Computed properties of Sn6C5 (C2/m)

The starting structure is that of Nb6C5 (C2/m), with Nb replaced by Sn.

The geometry is from PBEsol (VASP, 520 eV cutoff) under symmetry constraints. Values from the machine-learned potential PET-OMat-S follow a separate relaxation.

Computing times, on virtual CPUs of a shared server
Method | k-points | One run
PBEsol (VASP) | 7×7×6 | 4.5 min on 4 CPUs
PET-OMat-S | n/a | under 1 s on 1 CPU
One run is the wall time to compute the 11-atom cell from scratch, at fixed geometry with those k-points, plus any analysis of its bands, orbitals and charges, which differs between methods.

The density of states is a broadened average over interpolated bands, and can be 20% or more from the value at the Fermi level itself. The formation energy's elemental references include diamond-cubic C. The k-mesh alone can make changes of about 3% in the density of states, so its trend here is hardly resolved.

Monoclinic, C2/m (No. 12), with a = 5.922 Å, b = 10.088 Å, c = 5.925 Å, β = 110.6°
C 2d (0, 1/2, 1/2), 4g (0, 0.3366, 0), 4h (0, 0.1649, 1/2)
Sn 4i (0.259, 0, 0.736), 8j (0.254, 0.1702, 0.252)

At 0 K, local-orbital PBE+D3 in the program CP2K finds no imaginary vibration at the zone centre. In PBEsol it is unstable against its elements.

Property | PBEsol | PET-OMat-S
Formation energy (eV/atom) | 1.131 | 1.173
Volume per atom (Å³) | 15.06 | 15.55
Bulk modulus (GPa) | n/a | 90
Density of states within 0.4 eV of E_F (states/eV per atom) | 0.29 | n/a
Highest phonon at Γ (cm⁻¹) | n/a | 467

It has no band gap in PBEsol, and the states at the Fermi level are mainly C p, Sn p and Sn s.